Relaxed structures from a DFT study of interstitial P in SiC (F-43m)

They can include metastable forms and reference structures, such as a clean host or a free molecule. Learned potentials proposed many of the starting structures, and made any amorphous part.

A periodic cell (C36PSi36, atomic moments summing to 0.4 μB), relaxed in r2SCAN:
73
Lattice="0 -4.3567 8.7134 8.7134 0 4.3567 -4.3567 8.7134 0" pbc="T T T"
C 1.147 1.153 1.067
C -1.022 3.253 1.07
Si 2.265 0.109 2.15
Si 0.054 2.219 2.17
Si -2.081 4.306 2.175
Si 0.029 6.571 2.187
C 3.328 1.161 3.249
C 1.213 -0.827 3.321
C -1.068 1.201 3.274
C 1.121 3.31 3.271
C -1.078 5.476 3.254
C 3.307 5.454 3.282
C 1.126 7.652 3.286
Si 4.381 0.052 4.348
Si 2.201 2.211 4.346
Si 6.565 2.21 4.331
Si 4.39 4.295 4.263
Si -2.173 6.582 4.329
Si 0.012 0.132 4.409
Si -2.154 2.233 4.379
Si 0.019 4.398 4.359
Si 2.247 6.567 4.4
C 7.579 -0.768 5.327
C 5.606 5.249 5.329
C 3.274 -1.039 5.425
C 5.423 1.183 5.434
C -3.259 5.479 5.426
C 1.108 1.177 5.482
C -1.069 3.314 5.458
C 3.28 3.291 5.452
C 1.1 5.481 5.466
Si 4.177 5.532 6.355
Si 0.025 -2.112 6.503
Si 4.364 -2.123 6.527
Si 2.199 0.056 6.53
Si 6.494 0.146 6.543
Si 4.356 2.216 6.545
Si -2.15 4.404 6.537
Si -0.013 2.201 6.555
Si 2.081 4.28 6.55
P 8.412 -1.268 6.846
C 1.12 -1.04 7.606
C 5.451 -1.033 7.6
C -1.085 1.106 7.622
C 3.285 1.129 7.633
C -3.238 3.303 7.638
C 5.468 3.288 7.633
C -1.067 5.492 7.621
C 1.035 3.237 7.65
C 3.136 5.121 7.791
Si 0.053 -4.223 8.638
Si 6.617 -2.127 8.643
Si 2.215 -2.112 8.696
Si 0.024 0.028 8.705
Si 4.383 0.046 8.716
Si -2.155 2.199 8.725
Si 2.189 2.198 8.735
Si 0.019 4.391 8.712
Si 4.371 4.278 8.806
C 5.483 -3.235 9.768
C 3.299 -1.045 9.796
C 7.665 -1.032 9.79
C 1.102 1.111 9.811
C 5.479 1.123 9.811
C -1.071 3.297 9.812
C 3.285 3.228 9.878
Si 4.408 -2.155 10.847
Si 2.205 0.035 10.89
Si 6.56 0.02 10.883
Si 4.388 2.183 10.929
Si 2.204 4.393 10.888
C 7.655 -3.189 11.922
C 5.482 -1.1 11.919

A periodic cell (C72PSi72, charge -1), relaxed in r2SCAN:
145
Lattice="-8.7134 -6.535 6.535 -8.7134 -6.535 -6.535 8.7134 -6.535 6.535" pbc="T T T"
P -8.416 -6.873 -5.611
C -9.922 -7.703 -5.19
Si -8.704 -8.787 -4.237
Si -6.469 -6.547 -4.215
C -5.453 -9.798 -3.259
C -9.813 -9.853 -3.192
C -7.615 -7.647 -3.158
C -5.39 -5.433 -3.186
Si -8.715 -10.923 -2.138
Si -10.91 -8.723 -2.145
Si -6.52 -8.731 -2.125
Si -4.321 -6.528 -2.137
C -12.003 -9.809 -1.077
C -7.619 -9.827 -1.063
C -3.258 -9.805 -1.097
C -9.817 -7.629 -1.065
C -5.423 -7.625 -1.065
C -3.234 -5.433 -1.067
Si -13.074 -13.066 0.001
Si -4.338 -13.068 0.002
Si -10.913 -10.901 0.001
Si -6.523 -10.911 0.005
Si -2.162 -10.908 -0.016
Si -8.717 -8.726 0.006
Si -4.333 -8.721 0
Si -0.001 -8.708 -0.001
Si -6.522 -6.531 0.005
Si -2.15 -6.532 -0.001
Si -4.332 -4.339 0.005
Si 0 -4.348 0.002
Si -2.158 -2.152 0.013
C -5.431 -14.152 1.093
C -14.163 -14.132 1.107
C -9.817 -14.139 1.078
C -11.995 -11.979 1.097
C -7.62 -12.002 1.075
C -3.249 -11.987 1.098
C -9.815 -9.817 1.078
C -5.427 -9.819 1.076
C -1.078 -9.818 1.098
C -7.618 -7.632 1.079
C -3.23 -7.628 1.068
C 1.075 -7.624 1.101
C -5.422 -5.435 1.076
C -1.08 -5.44 1.097
C -3.248 -3.251 1.104
C 1.066 -3.275 1.107
C 1.143 -11.888 1.443
Si -8.717 -15.213 2.146
Si -8.717 -10.924 2.142
Si -4.313 -6.536 2.137
Si -13.082 -15.238 2.18
Si -4.355 -15.242 2.195
Si -10.907 -13.064 2.181
Si -6.529 -13.067 2.177
Si -13.092 -10.892 2.18
Si -4.348 -10.893 2.184
Si -10.914 -8.722 2.151
Si -6.521 -8.732 2.152
Si -2.173 -8.717 2.181
Si 2.166 -8.728 2.18
Si 0 -6.533 2.191
Si -2.169 -4.358 2.193
Si 2.168 -4.355 2.182
Si -2.245 -13.052 2.283
Si -0.028 -10.823 2.308
C -7.626 -9.863 3.19
C -9.823 -7.63 3.216
C -5.373 -7.641 3.177
C -11.988 -14.153 3.275
C -7.624 -14.15 3.252
C -3.313 -14.161 3.331
C -9.808 -11.98 3.262
C -5.445 -11.98 3.272
C -1.116 -11.97 3.335
C -11.985 -9.8 3.261
C -3.264 -9.805 3.274
C 1.085 -9.748 3.339
C -1.095 -7.62 3.277
C 3.264 -7.627 3.264
C -3.268 -5.445 3.257
C 1.089 -5.447 3.283
Si -8.715 -8.774 4.237
Si -6.437 -6.537 4.224
Si -10.892 -15.239 4.345
Si -8.713 -13.068 4.347
Si -6.544 -10.882 4.35
Si 4.359 -4.359 4.346
Si -6.545 -15.236 4.357
Si -4.389 -13.069 4.394
Si -0.004 -13.069 4.407
Si -10.887 -10.878 4.356
Si -2.201 -10.88 4.396
Si 2.188 -10.874 4.385
Si -4.364 -8.715 4.35
Si -0.004 -8.681 4.393
Si 4.364 -8.709 4.353
Si -2.193 -6.535 4.359
Si 2.184 -6.537 4.358
Si -4.357 -4.362 4.358
C -7.5 -7.762 5.09
C -7.653 -16.3 5.422
C -9.799 -14.156 5.437
C -7.637 -11.975 5.438
C -9.786 -9.776 5.44
C -5.476 -9.779 5.449
C -3.281 -7.625 5.443
C 5.466 -7.612 5.441
C -5.421 -5.473 5.419
C 3.282 -5.452 5.444
C -5.475 -14.16 5.463
C -3.297 -11.972 5.467
C 1.094 -11.968 5.467
C -1.1 -9.785 5.465
C 3.284 -9.784 5.46
C 1.093 -7.605 5.461
C -1.103 -5.463 5.462
Si -6.67 -17.55 6.47
Si -4.406 -15.278 6.544
Si -6.564 -13.069 6.537
Si -2.208 -13.072 6.541
Si -4.394 -10.87 6.532
Si -0.005 -10.876 6.54
Si -2.198 -8.701 6.539
Si 2.189 -8.695 6.536
Si -6.614 -8.64 6.541
Si -0.006 -6.535 6.536
C -5.505 -16.384 7.612
C -3.302 -14.173 7.612
C -5.478 -11.975 7.613
C -1.106 -11.973 7.61
C -3.293 -9.789 7.617
C 1.093 -9.778 7.611
Si -4.391 -13.071 8.684
Si -0.005 -13.067 8.675
Si -2.201 -10.878 8.687
Si 2.188 -10.874 8.681
C -3.314 -11.978 9.742
C 1.092 -11.965 9.725
C -1.107 -9.745 9.732
C 3.262 -9.802 9.802
Si -2.234 -13.066 10.808
Si -0.004 -10.798 10.795
C -1.221 -11.874 11.757
Si 0.322 -12.753 12.11

A periodic cell (C72PSi72, charge +1), relaxed in r2SCAN:
145
Lattice="-8.7134 -6.535 6.535 -8.7134 -6.535 -6.535 8.7134 -6.535 6.535" pbc="T T T"
C -9.78 -7.601 -5.447
Si -6.359 -6.716 -4.155
C -7.62 -7.677 -3.202
C -5.392 -5.443 -3.2
Si -10.875 -8.713 -2.195
Si -6.526 -8.755 -2.134
Si -8.721 -6.54 -2.148
Si -4.311 -6.542 -2.13
C -11.963 -9.807 -1.12
C -7.625 -9.823 -1.075
C -3.256 -9.81 -1.096
C -9.808 -7.636 -1.083
C -5.432 -7.635 -1.078
C -3.234 -5.445 -1.067
Si -13.056 -13.068 0.009
Si -8.718 -13.049 0.008
Si -10.886 -10.892 -0.009
Si -6.528 -10.898 -0.003
Si -2.175 -10.89 -0.002
Si -8.715 -8.727 0
Si -4.342 -8.723 0.001
Si -6.529 -6.546 0.003
Si -2.149 -6.543 0.001
Si -4.34 -4.354 0
Si -2.169 -2.176 -0.013
C -11.962 -11.996 1.088
C -7.625 -11.961 1.077
C -3.256 -11.979 1.083
C -9.808 -9.808 1.086
C -5.433 -9.811 1.081
C -1.099 -9.787 1.098
C -7.621 -7.639 1.08
C -3.259 -7.622 1.081
C 1.089 -7.615 1.078
C -5.436 -5.446 1.078
C -1.066 -5.448 1.082
C -3.245 -3.26 1.079
C 1.101 -3.266 1.088
P 1.157 -11.928 1.249
Si -6.529 -13.037 2.141
Si -10.88 -13.08 2.183
Si -2.183 -13.056 2.186
Si -12.989 -10.929 2.223
Si -8.713 -10.894 2.171
Si -4.347 -10.889 2.175
Si 2.075 -8.768 2.185
Si -10.896 -8.726 2.173
Si -6.528 -8.727 2.159
Si -2.19 -8.692 2.184
Si -8.717 -6.554 2.154
Si -4.348 -6.537 2.155
Si 0.008 -6.535 2.18
Si -2.149 -4.354 2.154
Si 2.179 -4.366 2.184
Si 0.022 -2.181 2.176
Si -0.179 -10.751 2.415
C -7.635 -14.103 3.193
C -7.617 -9.811 3.25
C -5.436 -7.634 3.241
C -3.237 -5.451 3.226
C -11.973 -14.163 3.275
C -3.26 -14.161 3.259
C -9.801 -11.978 3.266
C -5.437 -11.977 3.255
C -11.955 -9.806 3.293
C -3.269 -9.799 3.275
C 3.238 -7.655 3.264
C -9.803 -7.632 3.253
C -1.088 -7.62 3.279
C 1.091 -5.45 3.272
C -1.075 -3.264 3.253
C 3.271 -3.277 3.276
C -1.168 -11.988 3.356
C 1.037 -9.759 3.428
Si -6.537 -15.165 4.221
Si -8.711 -13.067 4.345
Si -4.356 -13.067 4.344
Si -6.531 -10.895 4.344
Si -8.707 -8.735 4.325
Si -6.535 -6.555 4.293
Si -4.291 -4.346 4.275
Si -10.882 -15.254 4.352
Si -10.869 -10.892 4.372
Si -2.233 -10.888 4.416
Si 2.171 -10.886 4.404
Si -4.362 -8.712 4.353
Si -0.031 -8.672 4.444
Si 4.35 -8.717 4.353
Si -2.177 -6.531 4.352
Si 2.176 -6.543 4.36
Si 0.004 -4.36 4.354
Si 4.362 -4.37 4.354
C -7.681 -16.23 5.193
C -9.787 -14.173 5.44
C -5.464 -14.162 5.411
C -7.617 -11.983 5.432
C -9.78 -9.798 5.448
C -5.449 -9.804 5.44
C -7.603 -7.642 5.402
C -3.279 -7.615 5.44
C 5.454 -7.623 5.436
C -5.396 -5.466 5.353
C 3.274 -5.451 5.443
C -1.093 -5.441 5.438
C -3.303 -11.993 5.472
C 1.086 -11.992 5.462
C -1.126 -9.796 5.482
C 3.278 -9.8 5.46
C 1.085 -7.596 5.481
Si -6.388 -17.181 5.998
Si -8.783 -6.6 6.38
Si -8.675 -15.268 6.53
Si -4.351 -15.248 6.481
Si -6.54 -13.071 6.528
Si -2.195 -13.087 6.536
Si -8.695 -10.895 6.529
Si -4.381 -10.901 6.544
Si -0.014 -10.895 6.54
Si -6.528 -8.723 6.533
Si -2.203 -8.707 6.548
Si 2.182 -8.704 6.538
Si 4.367 -6.533 6.525
C -6.8 -16.897 7.641
C -3.291 -14.187 7.618
C -5.462 -11.991 7.624
C -1.1 -11.999 7.617
C -3.28 -9.818 7.618
C 1.086 -9.801 7.615
C -5.404 -7.66 7.63
C -1.098 -7.617 7.613
C 3.279 -7.614 7.614
C -5.332 -16.378 7.664
Si -4.391 -13.099 8.708
Si -2.2 -10.909 8.688
Si 2.183 -10.891 8.684
Si -4.327 -8.747 8.726
Si -0.011 -8.702 8.684
Si 4.378 -8.701 8.688
C -3.287 -11.997 9.778
C 1.09 -11.992 9.763
C -1.121 -9.799 9.75
C 3.284 -9.794 9.762
Si -0.032 -10.89 10.783
Si -2.199 -13.076 10.854
C -1.102 -11.96 11.922

A periodic cell (C72PSi72, charge +3), relaxed in r2SCAN:
145
Lattice="-8.7134 -6.535 6.535 -8.7134 -6.535 -6.535 8.7134 -6.535 6.535" pbc="T T T"
P -8.26 -6.986 -6.008
Si -8.683 -8.752 -4.309
Si -6.493 -6.559 -4.31
C -5.46 -9.788 -3.269
C -9.801 -9.814 -3.247
C -7.618 -7.624 -3.229
C -5.431 -5.436 -3.244
Si -13.04 -10.873 -2.178
Si -8.711 -10.897 -2.165
Si -4.395 -10.865 -2.176
Si -10.885 -8.711 -2.176
Si -6.536 -8.71 -2.156
Si -8.711 -6.535 -2.164
Si -4.357 -6.529 -2.162
C -14.129 -11.964 -1.068
C -9.802 -11.973 -1.081
C -5.453 -11.977 -1.085
C -11.975 -9.792 -1.081
C -7.623 -9.805 -1.078
C -3.273 -9.799 -1.094
C -9.806 -7.621 -1.08
C -5.441 -7.621 -1.077
C -3.274 -5.446 -1.069
Si -13.029 -13.072 0.021
Si -4.382 -13.06 0.017
Si -10.889 -10.883 0.005
Si -6.539 -10.892 0.007
Si -2.189 -10.88 0.001
Si -8.716 -8.718 -0.012
Si -4.356 -8.709 0.006
Si -0.01 -8.688 0.016
Si -6.526 -6.525 -0.011
Si -2.178 -6.534 0.011
Si 0.006 -4.395 0.023
Si -4.359 -4.346 0.008
Si -2.19 -2.173 -0.007
C -5.452 -14.158 1.098
C -14.117 -14.148 1.098
C -9.809 -14.138 1.075
C -11.973 -11.964 1.099
C -7.624 -11.983 1.091
C -3.258 -11.981 1.078
C 1.116 -11.974 1.114
C -9.795 -9.782 1.113
C -5.443 -9.802 1.094
C -1.089 -9.811 1.078
C -7.613 -7.63 1.083
C -3.263 -7.627 1.093
C 1.086 -7.619 1.093
C -1.093 -5.452 1.101
C -5.459 -5.445 1.113
C -3.261 -3.255 1.092
C 1.083 -3.307 1.1
C -1.094 -1.114 1.113
Si -13.056 -15.248 2.19
Si -8.719 -15.198 2.152
Si -4.353 -15.239 2.178
Si -10.895 -13.064 2.18
Si -6.535 -13.063 2.184
Si -2.184 -13.052 2.185
Si -13.074 -10.891 2.183
Si -8.718 -10.914 2.17
Si -4.35 -10.887 2.182
Si -0.019 -10.885 2.186
Si -10.926 -8.732 2.17
Si -6.524 -8.722 2.171
Si -2.177 -8.714 2.184
Si 2.165 -8.716 2.179
Si -4.33 -6.528 2.171
Si 0.001 -6.535 2.19
Si -2.169 -4.352 2.185
Si 2.178 -4.377 2.191
C -9.839 -16.258 3.211
C -5.45 -16.339 3.281
C -7.625 -14.15 3.268
C -3.259 -14.16 3.264
C -11.99 -14.142 3.274
C -9.808 -11.979 3.273
C -5.435 -11.981 3.268
C -1.086 -11.986 3.268
C -11.978 -9.791 3.285
C -7.603 -9.826 3.258
C -3.262 -9.806 3.272
C 1.085 -9.812 3.264
C -9.766 -7.568 3.348
C -5.421 -7.642 3.257
C -1.087 -7.627 3.27
C 3.254 -7.627 3.267
C -3.264 -5.44 3.27
C 1.088 -5.449 3.281
Si -8.773 -17.198 4.328
Si -8.725 -8.902 4.348
Si -6.345 -6.52 4.348
Si -10.919 -15.211 4.362
Si -6.526 -15.22 4.355
Si -8.717 -13.068 4.358
Si -4.349 -13.069 4.357
Si -10.912 -10.916 4.362
Si -6.515 -10.912 4.373
Si -2.175 -10.893 4.361
Si 2.175 -10.89 4.361
Si -4.334 -8.729 4.373
Si -0.001 -8.715 4.358
Si 4.326 -8.719 4.356
Si -2.169 -6.53 4.358
Si 2.169 -6.538 4.365
C -7.627 -16.309 5.449
C -9.807 -14.152 5.449
C -7.628 -11.985 5.441
C -3.269 -11.978 5.448
C -1.091 -9.801 5.448
C -7.625 -7.621 5.398
C -3.262 -7.618 5.442
C 5.418 -7.62 5.449
C -5.439 -14.154 5.45
C 1.088 -11.975 5.454
C -9.816 -9.83 5.469
C -5.456 -9.79 5.458
C 3.26 -9.801 5.456
C 1.085 -7.63 5.453
Si -6.537 -17.413 6.527
Si -4.359 -15.252 6.537
Si -6.543 -13.07 6.531
Si -2.192 -13.072 6.525
Si -4.361 -10.892 6.537
Si 0.001 -10.878 6.524
Si -2.177 -8.706 6.532
Si 2.176 -8.709 6.54
Si -0.003 -6.528 6.529
Si -6.508 -8.738 6.631
C -5.456 -16.342 7.624
C -3.267 -14.152 7.641
C -5.462 -11.981 7.609
C -1.103 -11.967 7.62
C -3.272 -9.796 7.616
C 1.077 -9.804 7.642
Si -0.001 -13.067 8.585
Si -4.406 -13.071 8.687
Si -2.203 -10.869 8.697
Si 2.197 -10.854 8.704
C -3.349 -11.947 9.746
C 1.035 -12.015 9.883
Si -2.406 -13.009 10.863
Si -0.051 -13.017 11.08
C -1.187 -11.882 11.802

A periodic cell (C72PSi72, charge +5), relaxed in r2SCAN:
145
Lattice="-8.7134 -6.535 6.535 -8.7134 -6.535 -6.535 8.7134 -6.535 6.535" pbc="T T T"
P -8.712 -6.533 -6.353
C -9.777 -7.599 -5.45
Si -8.684 -8.733 -4.323
Si -6.512 -6.559 -4.325
C -7.619 -7.623 -3.262
C -5.446 -5.44 -3.275
Si -13.028 -10.867 -2.187
Si -4.387 -10.876 -2.171
Si -10.885 -8.708 -2.184
Si -6.532 -8.718 -2.173
Si -8.712 -6.533 -2.175
Si -4.358 -6.537 -2.183
C -14.118 -11.952 -1.066
C -9.798 -11.975 -1.093
C -11.968 -9.792 -1.088
C -7.621 -9.808 -1.096
C -3.259 -9.811 -1.1
C -9.802 -7.62 -1.094
C -5.435 -7.63 -1.097
C -3.278 -5.451 -1.087
Si -13.029 -13.073 0.016
Si -4.394 -13.064 0.016
Si -10.885 -10.894 -0.008
Si -6.541 -10.892 -0.001
Si -2.226 -10.84 0.047
Si -8.715 -8.73 -0.035
Si -4.356 -8.708 0.004
Si -0.003 -8.675 0.017
Si -6.511 -6.529 -0.034
Si -2.179 -6.532 0
Si -4.354 -4.351 -0.008
Si 0.007 -4.391 0.018
Si -2.194 -2.193 -0.001
C -9.802 -14.154 1.086
C -11.969 -11.974 1.093
C -7.622 -11.982 1.085
C -3.263 -11.986 1.078
C 1.067 -12.004 1.085
C -9.789 -9.793 1.094
C -5.444 -9.801 1.087
C -1.08 -9.806 1.079
C -7.598 -7.643 1.052
C -3.263 -7.626 1.086
C 1.094 -7.616 1.091
C -5.447 -5.451 1.095
C -1.09 -5.45 1.092
C -3.261 -3.259 1.092
C 1.084 -3.26 1.079
Si -8.711 -6.533 1.942
Si -10.932 -8.755 2.131
Si -8.705 -15.218 2.162
Si -4.356 -15.24 2.172
Si -10.886 -13.07 2.177
Si -6.538 -13.067 2.176
Si -2.197 -13.041 2.209
Si -13.067 -10.896 2.172
Si -8.718 -10.918 2.162
Si -4.36 -10.884 2.183
Si -0.026 -10.87 2.211
Si -6.522 -8.722 2.167
Si -2.179 -8.702 2.185
Si 2.173 -8.71 2.176
Si -4.324 -6.524 2.164
Si 0.002 -6.533 2.182
Si -2.169 -4.357 2.176
Si 2.183 -4.364 2.185
C -9.82 -16.316 3.259
C -5.448 -16.342 3.274
C -11.985 -14.153 3.261
C -7.622 -14.155 3.269
C -3.263 -14.161 3.259
C -9.801 -11.982 3.269
C -5.439 -11.984 3.259
C -1.091 -11.978 3.274
C -11.975 -9.794 3.274
C -7.603 -9.821 3.26
C -3.261 -9.805 3.262
C 1.092 -9.806 3.259
C -9.771 -7.594 3.295
C -5.423 -7.639 3.26
C -1.084 -7.624 3.263
C 3.263 -7.625 3.266
C -3.259 -5.442 3.267
C 1.089 -5.443 3.263
C -1.089 -3.261 3.26
C 3.264 -3.262 3.262
Si -6.509 -15.21 4.348
Si -10.914 -10.926 4.349
Si 4.319 -8.734 4.347
Si -8.71 -6.534 4.311
Si -8.687 -17.207 4.357
Si -10.908 -15.217 4.362
Si -8.711 -13.068 4.357
Si -4.352 -13.064 4.351
Si -6.515 -10.92 4.362
Si -2.178 -10.884 4.362
Si 2.175 -10.893 4.352
Si -8.737 -8.93 4.357
Si -4.322 -8.725 4.364
Si 0 -8.708 4.352
Si -6.314 -6.507 4.358
Si -2.166 -6.533 4.355
Si 2.169 -6.534 4.355
Si 0.004 -4.359 4.352
C -9.803 -14.154 5.446
C -5.431 -14.151 5.447
C -7.62 -11.982 5.446
C -3.275 -11.972 5.438
C 1.092 -11.981 5.441
C -5.45 -9.791 5.435
C -1.089 -9.794 5.439
C 3.258 -9.809 5.447
C -3.259 -7.622 5.446
C 1.088 -7.626 5.442
C 3.263 -5.445 5.446
C -7.596 -16.299 5.468
C -9.828 -9.838 5.469
C 5.409 -7.649 5.469
C -7.695 -7.55 5.466
Si -6.516 -17.408 6.534
Si -4.356 -15.25 6.527
Si -6.53 -13.07 6.535
Si -2.199 -13.072 6.501
Si -4.353 -10.893 6.539
Si 0.005 -10.871 6.5
Si -2.169 -8.71 6.534
Si 2.175 -8.707 6.527
Si 0.001 -6.534 6.527
Si -6.483 -8.761 6.581
C -5.448 -16.342 7.626
C -3.263 -14.15 7.629
C -5.446 -11.975 7.62
C -1.111 -11.958 7.587
C -3.266 -9.8 7.623
C 1.079 -9.808 7.629
C -5.447 -7.615 7.613
C 3.259 -7.628 7.628
Si -4.385 -13.077 8.699
Si -2.188 -10.88 8.702
Si 2.222 -10.846 8.665
Si -4.349 -8.717 8.718
C -3.287 -11.963 9.795
C 1.062 -12.008 9.83
Si -2.394 -13.094 10.893
C -1.015 -12.053 11.999

A periodic cell (C72PSi72, atomic moments summing to 0.4 μB), relaxed in r2SCAN:
145
Lattice="-8.7134 -6.535 6.535 -8.7134 -6.535 -6.535 8.7134 -6.535 6.535" pbc="T T T"
C -9.769 -7.585 -5.445
Si -8.691 -8.706 -4.355
Si -6.37 -6.696 -4.17
C -5.441 -9.806 -3.258
C -7.618 -7.664 -3.204
C -5.39 -5.456 -3.18
Si -10.888 -8.714 -2.185
Si -6.526 -8.747 -2.135
Si -4.312 -6.546 -2.121
C -9.811 -11.972 -1.094
C -5.438 -11.966 -1.077
C -11.97 -9.812 -1.108
C -7.628 -9.817 -1.075
C -3.254 -9.804 -1.092
C -9.813 -7.632 -1.083
C -5.432 -7.638 -1.07
C -3.232 -5.444 -1.061
Si -13.075 -13.055 -0.001
Si -4.346 -13.058 -0.003
Si -8.723 -13.047 0.006
Si -10.898 -10.889 -0.002
Si -6.53 -10.889 0.003
Si -2.171 -10.886 -0.001
Si -8.723 -8.724 -0.001
Si -4.34 -8.723 0.007
Si -6.53 -6.543 0.003
Si -2.145 -6.542 0.003
Si -4.337 -4.349 0.002
Si -2.159 -2.164 -0.007
C -9.819 -14.144 1.078
C -5.436 -14.142 1.08
C -11.986 -11.98 1.099
C -7.629 -11.958 1.078
C -3.254 -11.974 1.09
C -9.812 -9.805 1.09
C -5.434 -9.811 1.085
C -1.099 -9.785 1.1
C -7.626 -7.638 1.076
C -3.256 -7.62 1.083
C 1.104 -7.621 1.088
C -5.437 -5.444 1.076
C -1.06 -5.446 1.084
C -3.24 -3.253 1.079
C 1.104 -3.259 1.093
P 1.206 -11.867 1.211
Si -6.534 -13.038 2.147
Si -8.722 -6.55 2.148
Si -10.893 -13.071 2.183
Si -2.179 -13.052 2.19
Si -8.72 -10.891 2.173
Si -4.348 -10.888 2.181
Si -10.898 -8.719 2.181
Si -6.531 -8.728 2.154
Si -2.186 -8.69 2.184
Si 2.143 -8.73 2.218
Si -4.345 -6.533 2.157
Si 0.016 -6.536 2.179
Si -2.147 -4.352 2.155
Si 2.18 -4.36 2.188
Si -12.986 -10.908 2.284
Si -0.157 -10.754 2.391
C -7.636 -14.104 3.199
C -7.621 -9.81 3.249
C -5.439 -7.643 3.221
C -3.235 -5.442 3.223
C -11.976 -14.16 3.278
C -3.265 -14.158 3.262
C -9.804 -11.976 3.269
C -5.441 -11.978 3.258
C -11.928 -9.796 3.33
C -3.268 -9.796 3.276
C -9.801 -7.626 3.255
C -1.084 -7.617 3.277
C 3.249 -7.6 3.307
C 1.089 -5.441 3.278
C -1.079 -3.256 3.255
C -1.155 -11.98 3.35
C 1.064 -9.758 3.391
Si -6.543 -15.182 4.244
Si -8.712 -13.067 4.348
Si -6.535 -10.894 4.346
Si -8.708 -8.729 4.328
Si -4.364 -8.705 4.349
Si -6.535 -6.57 4.277
Si -2.179 -6.525 4.348
Si -4.309 -4.342 4.287
Si -10.88 -15.25 4.35
Si -4.366 -13.073 4.357
Si -0.008 -13.07 4.388
Si -10.857 -10.887 4.389
Si -2.229 -10.887 4.412
Si 2.178 -10.885 4.4
Si -0.015 -8.673 4.424
Si 4.356 -8.701 4.365
Si 2.181 -6.516 4.377
Si -0.003 -4.354 4.355
Si 4.365 -4.361 4.358
C -7.779 -16.242 5.145
C -5.395 -5.515 5.302
C -9.785 -14.169 5.445
C -5.47 -14.164 5.433
C -7.618 -11.98 5.436
C -5.454 -9.798 5.435
C -7.606 -7.64 5.397
C -3.279 -7.609 5.438
C 5.457 -7.613 5.448
C -3.303 -11.99 5.47
C 1.087 -11.986 5.463
C -9.77 -9.793 5.46
C -1.117 -9.791 5.471
C 3.278 -9.793 5.461
C 1.086 -7.59 5.479
Si -6.375 -17.145 5.806
Si -8.76 -6.577 6.383
Si -8.664 -15.283 6.529
Si -4.38 -15.288 6.529
Si -6.54 -13.071 6.533
Si -2.202 -13.086 6.54
Si -8.689 -10.892 6.536
Si -4.388 -10.897 6.537
Si -0.016 -10.89 6.538
Si -6.529 -8.714 6.532
Si -2.202 -8.7 6.538
Si 2.18 -8.698 6.538
C -6.651 -16.913 7.483
C -3.288 -14.177 7.627
C -5.462 -11.984 7.628
C -1.104 -11.993 7.611
C -3.289 -9.811 7.603
C 1.081 -9.794 7.612
C -5.408 -7.653 7.63
C -5.306 -16.295 7.869
Si -4.385 -13.085 8.717
Si -2.213 -10.902 8.672
Si 2.178 -10.887 8.679
Si -4.33 -8.738 8.722
Si -0.018 -8.698 8.684
Si 4.372 -8.7 8.688
C -1.15 -9.796 9.721
C 3.276 -9.793 9.746
C -3.284 -11.984 9.782
C 1.081 -11.992 9.753
Si -0.074 -10.891 10.756
Si -2.2 -13.072 10.857
C -1.11 -11.963 11.921
